Relaxed structures: BaSiO3

Films of BaSiO3 with (001) faces were cut to different thicknesses. Each has the bulk's composition, and bare surfaces. The in-plane lattice was held at the bulk's, and all atoms relaxed.

BaSiO3 (P212121), relaxed in PBEsol (Quantum ESPRESSO):
{"group": "P2_12_12_1", "cell": {"a": 4.565, "b": 5.59, "c": 12.478}, "sites": [["Ba", "4a", 0.2295, 0.1846, 0.1416], ["O", "4a", 0.1821, 0.281, 0.5448], ["O", "4a", 0.2408, 0.0825, 0.9066], ["O", "4a", 0.2452, 0.6168, 0.8315], ["Si", "4a", 0.1762, 0.8027, 0.9266]]}

The (001) surface of BaSiO3 (P212121), 6.2 Å film, relaxed in HSE06 (VASP):
10
Lattice="4.5804 0 0 0 5.6258 0 0 0 17.2161" pbc="T T F"
O 3.441 2.222 6.57
Ba 1.278 3.775 6.933
O 3.496 5.182 7.504
Si 3.768 1.136 7.683
O 0.816 1.261 8.047
O 3.106 1.552 9.169
Si 1.478 1.677 9.533
O 1.205 3.257 9.712
Ba 3.568 4.664 10.284
O 1.151 0.591 10.646

The (001) surface of BaSiO3 (P212121), 6.2 Å film, relaxed in PBEsol (Quantum ESPRESSO):
10
Lattice="4.5645 0 0 0 5.5904 0 0 0 17.2161" pbc="T T F"
O 3.434 2.225 6.567
Ba 1.25 3.761 6.948
O 3.468 5.133 7.527
Si 3.757 1.133 7.686
O 0.845 1.229 8.021
O 3.127 1.566 9.195
Si 1.475 1.662 9.53
O 1.186 3.252 9.689
Ba 3.532 4.625 10.268
O 1.152 0.57 10.649

The (001) surface of BaSiO3 (P212121), 6.2 Å film, relaxed in r2SCAN (VASP):
10
Lattice="4.5871 0 0 0 5.6175 0 0 0 17.2161" pbc="T T F"
O 3.452 2.224 6.571
Ba 1.269 3.789 6.93
O 3.492 5.174 7.514
Si 3.778 1.139 7.686
O 0.827 1.245 8.041
O 3.12 1.564 9.175
Si 1.485 1.67 9.53
O 1.198 3.252 9.702
Ba 3.562 4.638 10.286
O 1.158 0.584 10.646

The (001) surface of BaSiO3 (P212121), 12.4 Å film, relaxed in HSE06 (VASP):
20
Lattice="4.5804 0 0 0 5.6258 0 0 0 23.4411" pbc="T T F"
O 3.453 2.259 6.575
Ba 1.247 3.803 6.866
O 3.464 5.187 7.339
Si 3.748 1.112 7.632
O 0.792 1.18 8.048
O 3.084 1.476 9.136
Si 1.474 1.689 9.474
O 1.221 3.276 9.605
Ba 3.569 4.583 10.315
O 1.119 0.752 10.723
O 3.461 3.564 12.718
Ba 1.011 1.77 13.126
O 3.359 0.463 13.836
Si 3.106 4.501 13.967
O 1.496 4.288 14.305
O 3.789 3.993 15.393
Si 0.832 3.925 15.809
O 1.117 2.374 16.102
Ba 3.333 0.99 16.575
O 1.128 5.072 16.866

The (001) surface of BaSiO3 (P212121), 12.4 Å film, relaxed in PBEsol (Quantum ESPRESSO):
20
Lattice="4.5645 0 0 0 5.5904 0 0 0 23.4411" pbc="T T F"
O 3.442 2.254 6.582
Ba 1.224 3.782 6.904
O 3.443 5.136 7.395
Si 3.74 1.11 7.653
O 0.824 1.164 8.036
O 3.11 1.503 9.178
Si 1.475 1.675 9.491
O 1.198 3.268 9.625
Ba 3.535 4.557 10.319
O 1.128 0.708 10.73
O 3.436 3.503 12.712
Ba 1.03 1.762 13.122
O 3.367 0.473 13.816
Si 3.089 4.471 13.95
O 1.455 4.298 14.263
O 3.74 3.959 15.405
Si 0.825 3.906 15.788
O 1.121 2.341 16.046
Ba 3.341 0.986 16.537
O 1.123 5.049 16.86

The (001) surface of BaSiO3 (P212121), 12.4 Å film, relaxed in r2SCAN (VASP):
20
Lattice="4.5871 0 0 0 5.6175 0 0 0 23.4411" pbc="T T F"
O 3.472 2.264 6.585
Ba 1.247 3.815 6.884
O 3.471 5.183 7.371
Si 3.769 1.12 7.648
O 0.815 1.175 8.049
O 3.112 1.501 9.153
Si 1.492 1.678 9.486
O 1.214 3.261 9.636
Ba 3.564 4.57 10.327
O 1.147 0.711 10.717
O 3.441 3.52 12.724
Ba 1.023 1.761 13.114
O 3.373 0.453 13.805
Si 3.095 4.487 13.955
O 1.475 4.31 14.288
O 3.772 3.984 15.392
Si 0.818 3.929 15.793
O 1.117 2.375 16.07
Ba 3.34 1.006 16.558
O 1.115 5.073 16.856

The (001) surface of BaSiO3 (P212121), 18.7 Å film, relaxed in HSE06 (VASP):
30
Lattice="4.5804 0 0 0 5.6258 0 0 0 29.6661" pbc="T T F"
O 3.449 2.258 6.542
Ba 1.249 3.805 6.846
O 3.468 5.188 7.323
Si 3.75 1.116 7.603
O 0.795 1.195 8.01
O 3.088 1.485 9.107
Si 1.477 1.685 9.444
O 1.216 3.268 9.605
Ba 3.562 4.591 10.305
O 1.127 0.723 10.675
O 3.438 3.525 12.71
Ba 1.049 1.773 13.061
O 3.397 0.466 13.678
Si 3.123 4.53 13.914
O 1.513 4.379 14.306
O 3.803 4.06 15.36
Si 0.833 3.909 15.752
O 1.107 2.347 15.988
Ba 3.339 1.04 16.605
O 1.148 4.913 16.956
O 3.417 2.09 18.991
Ba 1.272 3.847 19.361
O 3.507 5.171 20.061
Si 3.767 1.128 20.222
O 0.798 1.328 20.559
O 3.086 1.618 21.656
Si 1.459 1.697 22.063
O 1.178 3.25 22.343
Ba 3.539 4.634 22.82
O 1.159 0.555 23.124

The (001) surface of BaSiO3 (P212121), 18.7 Å film, relaxed in PBEsol (Quantum ESPRESSO):
30
Lattice="4.5645 0 0 0 5.5904 0 0 0 29.6661" pbc="T T F"
O 3.447 2.259 6.568
Ba 1.232 3.789 6.9
O 3.453 5.142 7.392
Si 3.748 1.118 7.642
O 0.834 1.178 8.018
O 3.119 1.514 9.166
Si 1.484 1.676 9.477
O 1.2 3.265 9.634
Ba 3.534 4.568 10.325
O 1.139 0.691 10.702
O 3.405 3.47 12.716
Ba 1.048 1.764 13.078
O 3.384 0.473 13.685
Si 3.092 4.495 13.915
O 1.458 4.371 14.28
O 3.74 4.014 15.386
Si 0.81 3.891 15.751
O 1.102 2.322 15.981
Ba 3.331 1.031 16.588
O 1.123 4.915 16.951
O 3.421 2.104 18.964
Ba 1.252 3.818 19.341
O 3.482 5.121 20.032
Si 3.766 1.119 20.189
O 0.837 1.281 20.5
O 3.116 1.617 21.648
Si 1.466 1.677 22.024
O 1.17 3.244 22.275
Ba 3.514 4.597 22.766
O 1.165 0.536 23.098

The (001) surface of BaSiO3 (P212121), 18.7 Å film, relaxed in r2SCAN (VASP):
30
Lattice="4.5871 0 0 0 5.6175 0 0 0 29.6661" pbc="T T F"
O 3.469 2.266 6.569
Ba 1.249 3.82 6.881
O 3.475 5.187 7.371
Si 3.77 1.127 7.636
O 0.818 1.192 8.029
O 3.114 1.513 9.14
Si 1.494 1.678 9.471
O 1.209 3.257 9.65
Ba 3.558 4.581 10.334
O 1.151 0.69 10.686
O 3.412 3.476 12.727
Ba 1.048 1.761 13.066
O 3.399 0.445 13.657
Si 3.103 4.506 13.914
O 1.485 4.385 14.298
O 3.778 4.042 15.368
Si 0.81 3.92 15.752
O 1.105 2.364 16.009
Ba 3.341 1.048 16.6
O 1.118 4.951 16.939
O 3.445 2.119 18.98
Ba 1.264 3.845 19.332
O 3.503 5.169 20.016
Si 3.787 1.131 20.195
O 0.821 1.296 20.526
O 3.111 1.617 21.637
Si 1.477 1.682 22.03
O 1.181 3.239 22.295
Ba 3.543 4.606 22.786
O 1.175 0.543 23.097
